Relaxed structures: Ta6Nb5

Films of Ta6Nb5 with (001) faces were cut to different thicknesses. Each has the bulk's composition, and bare surfaces. Indices refer to the conventional cell of the ordered crystal (C2/m). On the cubic axes of the simpler crystal in which Nb and Ta aren't told apart, (001) is of the type {433}. The in-plane lattice was held at the bulk's, and all atoms relaxed.

The (001) surface of Ta6Nb5 (C2/m), 6.2 Å film, relaxed in r2SCAN:
11
Lattice="7.2213 0.0012 0 -1.5172 4.4272 0 0 0 18.5845" pbc="T T F"
Ta 3.088 1.058 6.823
Nb 5.768 1.977 7.175
Ta 1.145 2.866 7.685
Nb 3.804 3.777 8.141
Ta 0.758 0.26 8.678
Nb 3.401 1.165 9.292
Ta 6.044 2.071 9.906
Nb 1.48 2.981 10.444
Ta 4.139 3.892 10.899
Nb 1.033 0.354 11.41
Ta 3.714 1.273 11.761

The (001) surface of Ta6Nb5 (C2/m), 6.2 Å film, relaxed in PBEsol:
11
Lattice="7.151 -0.0003 0 -1.5034 4.3867 0 0 0 18.5845" pbc="T T F"
Ta 3.068 1.051 6.82
Nb 5.686 1.949 7.187
Ta 1.133 2.839 7.684
Nb 3.767 3.742 8.156
Ta 0.756 0.259 8.69
Nb 3.367 1.154 9.292
Ta 5.979 2.049 9.895
Nb 1.465 2.953 10.428
Ta 4.098 3.855 10.901
Nb 1.049 0.359 11.398
Ta 3.667 1.257 11.764

The (001) surface of Ta6Nb5 (C2/m), 12.4 Å film, relaxed in r2SCAN:
22
Lattice="7.2213 0.0012 0 -1.5172 4.4272 0 0 0 24.7607" pbc="T T F"
Ta 3.076 1.054 6.824
Nb 5.736 1.966 7.155
Ta 1.119 2.857 7.704
Nb 3.735 3.754 8.138
Ta 0.708 0.242 8.625
Nb 3.412 1.169 9.353
Ta 6.034 2.068 9.826
Nb 1.463 2.975 10.459
Ta 4.195 3.911 10.961
Nb 1.103 0.378 11.547
Ta 3.8 1.302 12.083
Ta 6.402 2.194 12.678
Nb 1.878 3.117 13.214
Ta 4.49 4.012 13.8
Nb 1.518 0.52 14.301
Ta 4.168 1.428 14.935
Nb -0.432 2.326 15.407
Ta 2.273 3.253 16.136
Nb 4.95 4.17 16.623
Ta 1.862 0.638 17.056
Nb 4.466 1.531 17.606
Ta -0.095 2.441 17.937

The (001) surface of Ta6Nb5 (C2/m), 12.4 Å film, relaxed in PBEsol:
22
Lattice="7.151 -0.0003 0 -1.5034 4.3867 0 0 0 24.7607" pbc="T T F"
Ta 3.044 1.043 6.836
Nb 5.66 1.94 7.194
Ta 1.116 2.833 7.714
Nb 3.699 3.719 8.168
Ta 0.711 0.244 8.649
Nb 3.379 1.158 9.369
Ta 5.977 2.049 9.84
Nb 1.451 2.948 10.461
Ta 4.151 3.873 10.97
Nb 1.098 0.376 11.536
Ta 3.754 1.287 12.097
Ta 6.348 2.175 12.664
Nb 1.853 3.086 13.225
Ta 4.448 3.975 13.79
Nb 1.5 0.514 14.3
Ta 4.125 1.414 14.921
Nb -0.428 2.304 15.392
Ta 2.24 3.219 16.111
Nb 4.9 4.13 16.593
Ta 1.835 0.629 17.047
Nb 4.442 1.522 17.567
Ta -0.093 2.419 17.925

The (001) surface of Ta6Nb5 (C2/m), 18.5 Å film, relaxed in r2SCAN:
33
Lattice="7.2213 0.0012 0 -1.5172 4.4272 0 0 0 30.9368" pbc="T T F"
Ta 3.075 1.054 6.803
Nb 5.729 1.963 7.138
Ta 1.112 2.855 7.683
Nb 3.731 3.752 8.118
Ta 0.704 0.241 8.621
Nb 3.409 1.168 9.33
Ta 6.028 2.066 9.813
Nb 1.449 2.97 10.436
Ta 4.176 3.905 10.94
Nb 1.08 0.37 11.531
Ta 3.775 1.294 12.045
Ta 6.383 2.187 12.656
Nb 1.852 3.108 13.193
Ta 4.484 4.01 13.804
Nb 1.477 0.506 14.299
Ta 4.134 1.417 14.906
Nb -0.42 2.33 15.468
Ta 2.247 3.244 16.031
Nb 4.904 4.154 16.638
Ta 1.897 0.65 17.133
Nb 4.529 1.552 17.744
Ta -0.001 2.473 18.281
Ta 2.607 3.367 18.891
Nb 5.302 4.291 19.406
Ta 2.205 0.756 19.997
Nb 4.932 1.69 20.501
Ta 0.353 2.595 21.124
Nb 2.972 3.492 21.607
Ta 5.677 4.419 22.316
Nb 2.651 0.908 22.818
Ta 5.27 1.806 23.253
Nb 0.652 2.697 23.799
Ta 3.306 3.607 24.133

The (001) surface of Ta6Nb5 (C2/m), 18.5 Å film, relaxed in PBEsol:
33
Lattice="7.151 -0.0003 0 -1.5034 4.3867 0 0 0 30.9368" pbc="T T F"
Ta 3.034 1.04 6.835
Nb 5.645 1.935 7.194
Ta 1.098 2.827 7.716
Nb 3.686 3.714 8.169
Ta 0.698 0.239 8.666
Nb 3.368 1.154 9.364
Ta 5.963 2.044 9.846
Nb 1.429 2.941 10.459
Ta 4.125 3.865 10.968
Nb 1.066 0.365 11.546
Ta 3.729 1.278 12.081
Ta 6.326 2.168 12.666
Nb 1.827 3.077 13.217
Ta 4.443 3.974 13.805
Nb 1.458 0.5 14.313
Ta 4.097 1.404 14.911
Nb -0.416 2.308 15.468
Ta 2.221 3.212 16.026
Nb 4.861 4.117 16.624
Ta 1.876 0.643 17.132
Nb 4.491 1.539 17.72
Ta -0.008 2.448 18.27
Ta 2.59 3.338 18.856
Nb 5.252 4.251 19.391
Ta 2.193 0.752 19.969
Nb 4.889 1.676 20.478
Ta 0.355 2.573 21.091
Nb 2.95 3.462 21.572
Ta 5.62 4.377 22.271
Nb 2.632 0.902 22.768
Ta 5.22 1.789 23.221
Nb 0.673 2.682 23.743
Ta 3.285 3.577 24.102
